Relaxed structures: InGaSe2

Sheets with different numbers of (100) layers were taken from layered InGaSe2, stacked as in the bulk. Indices refer to the conventional cell of the ordered crystal (Cm). On the hexagonal axes of the simpler crystal in which Ga and In aren't told apart, (100) is of the type {0001}. Each sheet stands free in vacuum, and its atoms and in-plane lattice relaxed.

InGaSe2 (Cm), relaxed in PBE+D3(BJ) (GPAW):
{"group": "Cm", "cell": {"a": 16.451, "b": 3.899, "c": 6.794, "beta": 98.24}, "sites": [["Ga", "2a", 0.0076, 0, 0.009], ["Ga", "2a", 0.1614, 0, 0.0616], ["In", "2a", 0.1677, 0.5, 0.5516], ["In", "2a", 0.4999, 0, 0.4941], ["Se", "2a", 0.2334, 0.5, 0.93], ["Se", "2a", 0.2459, 0, 0.3984], ["Se", "2a", 0.4228, 0.5, 0.2849], ["Se", "2a", 0.4345, 0, 0.8282]]}

A sheet of InGaSe2 (Cm), 1 layer, relaxed in PBE+D3(BJ) (GPAW):
8
Lattice="6.7749 0 0 0 3.8948 0 0 0 18.2592" pbc="T T F"
Se 3.483 1.947 6.467
Se 6.614 0 6.716
In 2.271 0 7.763
Ga 5.541 1.947 7.883
Ga 5.541 1.947 10.383
In 2.272 0 10.502
Se 6.614 0 11.55
Se 3.483 1.947 11.799

A sheet of InGaSe2 (Cm), 2 layers, relaxed in PBE+D3(BJ) (GPAW):
16
Lattice="6.7826 0 0 0 3.8961 0 0 0 26.3995" pbc="T T F"
Se 3.494 1.948 6.466
Se 6.622 0 6.69
In 2.267 0 7.747
Ga 5.562 1.948 7.869
Ga 5.561 1.948 10.371
In 2.256 0 10.482
Se 6.62 0 11.56
Se 3.487 1.948 11.75
Se 2.296 0 14.639
Se 5.45 1.948 14.867
In 1.087 1.948 15.929
Ga 4.373 0 16.029
Ga 4.371 0 18.531
In 1.096 1.948 18.665
Se 5.442 1.948 19.701
Se 2.315 0 19.953
